Triclinic K3MnSi2O7 from first principles

The starting structure is that of K3ScSi2O7 (P63/mmc), with Sc replaced by Mn.

VASP relaxed the atoms and the lattice in PBE+U, with PBE PAW potentials (O, Si, K_sv, Mn_pv), a 520 eV cutoff, Gaussian smearing of 0.05 eV, U = 3.9 eV on Mn d and 5×5×2 k-points along the computed cell's own vectors. r2SCAN was run once at that geometry, with no U, from the same starting spins. The spins are collinear and spin–orbit coupling is left out, so no moment has an orbital part. An atom's moment is the part within a sphere round it, so the atoms' moments needn't add up to the cell's. In a test, such moments on V to Ni lay typically 0.2 to 0.4 μB from measured ordered moments. In a test, a search of spin orders like the one below ended with antiparallel spins for three in four known antiferromagnets, and with parallel ones for seven in eight ferromagnets.

Computing times, on virtual CPUs of a shared Intel Xeon server
Method | k-points | Work | Runs | Total CPU time
PBE+U (VASP) | 5×5×2 | 1 cell of 26 atoms, relaxed | 28 | 18 h
r2SCAN (VASP) | 5×5×2 | 1 cell of 26 atoms, fixed geometry | 1 | 2.1 h
A total includes any relaxation, mostly from another method's geometry, and further runs for band edges, spin states, other properties or references, whose cells and meshes can differ.

The relaxed crystal lies within 0.1 Å of the higher symmetry C2/c. In a test of crystals so near a higher symmetry, about one in twenty had stopped over 1 meV per atom short of its minimum. The PBE+U formation energy is against the pure elements, each relaxed by the same method but with no U on Mn. It includes the fitted corrections of Wang et al. (2021) that the Materials Project uses: −0.687 eV for each O and −1.668 eV for each Mn. In a test on known compounds, such values lay typically 0.05 eV per atom from measured enthalpies, and over 0.18 in one case of ten. It doesn't show whether the crystal is stable against other compounds.

The crystal is triclinic (P-1). Its 26-atom cell in POSCAR format:
K3MnSi2O7
1.0
5.5641 0.085 0.1195
-2.7085 4.8592 0.116
0.2911 0.4943 13.6503
O Si K Mn
14 4 6 2
Direct
0.1521 0.8215 0.9151
0.1915 0.3733 0.5946
0.3726 0.1902 0.0959
0.8079 0.6259 0.4044
0.8199 0.1506 0.4153
0.8473 0.1777 0.0839
0.1795 0.8486 0.5837
0.8428 0.6687 0.096
0.1566 0.3305 0.903
0.3297 0.1557 0.4022
0.6697 0.8435 0.5969
0.6268 0.809 0.9031
0.3035 0.6916 0.7494
0.6959 0.3076 0.2496
0.6839 0.3366 0.1272
0.3155 0.6626 0.8719
0.337 0.6839 0.6269
0.6624 0.3153 0.3721
0.6541 0.325 0.9046
0.9998 0.0024 0.7494
0.3453 0.6742 0.0944
0.6753 0.3459 0.5948
0.3241 0.6533 0.4042
0.9996 0.9968 0.2496
0.9997 0.9996 0.9995
0.9997 0.9996 0.4995

Spin moments in μB, in the same order of atoms:
PBE+U: 0.00 0.03 0.03 0.03 0.00 0.00 0.00 −0.02 −0.02 −0.02 −0.02 0.03 −0.01 −0.01 0.00 0.00 0.00 0.00 0.00 0.00 0.00 0.00 0.00 0.00 3.86 3.86
r2SCAN: 0.01 0.04 0.04 0.04 0.01 0.01 0.01 0.00 0.00 0.00 0.00 0.04 0.00 0.00 0.00 0.00 0.00 0.00 0.00 0.00 0.00 0.00 0.00 0.00 3.74 3.75

Net spin moment of the 26-atom cell: PBE+U gives 8.00 μB, r2SCAN gives 8.00 μB
Formation energy: PBE+U gives −2.598 eV/atom
Volume: PBE+U gives 14.29 Å³ per atom

In PBE+U the state given has parallel spins, and a gap at the computed k-points. Its spins started with sizes of 5 μB on Mn. The crystal was first relaxed from a start with parallel spins, and one other pattern of signs was then tried at that geometry. The first state was taken further. The other had antiparallel spins that cancel, and lay 14 meV per atom of Mn above it. An order that wasn't tried may lie lower. While the symmetry was kept, the lowest of these states had partly filled d levels and no gap. So it was relaxed again with no symmetry, which lets the d orbitals fill otherwise. That lowered it by 27 meV per atom, and gave the structure and values here. The orders weren't compared again. Any distortions of under 0.02 Å were then averaged out. The crystal started in the space group P63/mmc and ended in P-1. That change may belong to this one state at 0 K, and need not be seen in a sample.